Relaxed structures: WSn2

In WSn2, every Sn atom was replaced by Si or Pb. Each began in the structure of WSn2, and the atoms and the lattice relaxed within its symmetry.

WPb2 (P6422), relaxed in PBE:
{"group": "P6_422", "cell": {"a": 5.57, "c": 7.627}, "sites": [["Pb", "6i", 0.1722, 0.3445, 0], ["W", "3c", 0, 0.5, "1/3"]]}

WPb2 (P6422), held on the lattice of WSn2, relaxed in PBE:
{"group": "P6_422", "cell": {"a": 5.247, "c": 7.521}, "sites": [["Pb", "6i", 0.17, 0.34, 0], ["W", "3c", 0, 0.5, "1/3"]]}
